Orthorhombic Ta2P3 from first principles

Ta2P3 was derived from Ta2N3 (Pnma) by replacing N by P.

Structure relaxed by PBEsol in the program VASP. Relaxed separately: the machine-learned potential PET-OMAD-S.

Computing times, on virtual CPUs of a shared server
Method | k-points | One run
PBEsol (VASP) | 3×9×3 | 3.3 min on 2 CPUs
LAK (VASP) | 3×9×3 | 2.5 min on 8 CPUs
PET-OMAD-S | n/a | under 1 s on 1 CPU
One run is the wall time to compute the 20-atom cell from scratch, at fixed geometry with those k-points, plus any analysis of its bands, orbitals and charges, which differs between methods.

The density of states is a broadened average over interpolated bands, and can be 20% or more from the value at the Fermi level itself. The formation energy's elemental references include orthorhombic P.

Property | PBEsol | PET-OMAD-S
Formation energy (eV/atom) | −0.645 | −0.723
Volume per atom (Å³) | 15.51 | 15.53
Bulk modulus (GPa) | n/a | 165
Density of states within 0.4 eV of E_F (states/eV per atom) | 0.43 | n/a

It has no band gap in PBEsol, and the states at the Fermi level are mainly Ta d and P p.

At 0 K, PET-OMAD-S finds no imaginary vibration in a supercell of 80 atoms.

Orthorhombic, Pnma (No. 62), with a = 9.567 Å, b = 3.335 Å, c = 9.721 Å
P 4c (0.471, 1/4, 0.391), 4c (0.099, 1/4, 0.442), 4c (0.193, 3/4, 0.192)
Ta 4c (0.045, 1/4, 0.694), 4c (0.210, 1/4, 0.987)